Computed properties of Sc4InN5 (Immm)

The starting structure is that of ScN (Fm-3m), with 1/5 of the Sc replaced by In in one ordered arrangement.

Method
We optimised the atoms and lattice with plane-wave PBE in VASP, keeping the symmetry. For comparison we relaxed it with the machine-learned potential PET-OMat-S.

Computing times, on virtual CPUs of a shared server
Method | k-points | One run
PBE (VASP) | 8×8×8 | 3.2 min on 2 CPUs
PET-OMat-S | n/a | under 1 s on 1 CPU
One run is the wall time to compute the 10-atom cell from scratch, at fixed geometry with those k-points, plus any analysis of its bands, orbitals and charges, which differs between methods.

Structure
{"space_group": "Immm (No. 71)", "abc_angstrom": [3.23, 4.559, 16.085], "angles": [90, 90, 90], "sites": [["N", "4j", 0, 0.5, 0.1059], ["N", "2b", 0.5, 0, 0], ["N", "4j", 0.5, 0, 0.1989], ["Sc", "4i", 0, 0, 0.2995], ["Sc", "4i", 0, 0, 0.1011], ["In", "2c", 0, 0, 0.5]]}

Sc has 6 N at 2.22 to 2.29 Å; In has 6 N at 2.28 to 2.35 Å.

Stability
At 0 K, PET-OMat-S finds no imaginary vibration in a supercell of 80 atoms.

Properties
Property | Method and value
Band gap (eV) | PBE gives 0.60
Formation energy (eV/atom) | PBE gives −1.442, PET-OMat-S gives −1.501
Volume per atom (Å³) | PBE gives 11.84, PET-OMat-S gives 11.83
Bulk modulus (GPa) | PET-OMat-S gives 187
Harmonic-mean electron mass (m_e) | PBE gives 0.311
Harmonic-mean hole mass (m_e) | PBE gives 0.46

In PBE the gap is indirect; the valence edge is mainly N p; the conduction edge is mainly Sc d.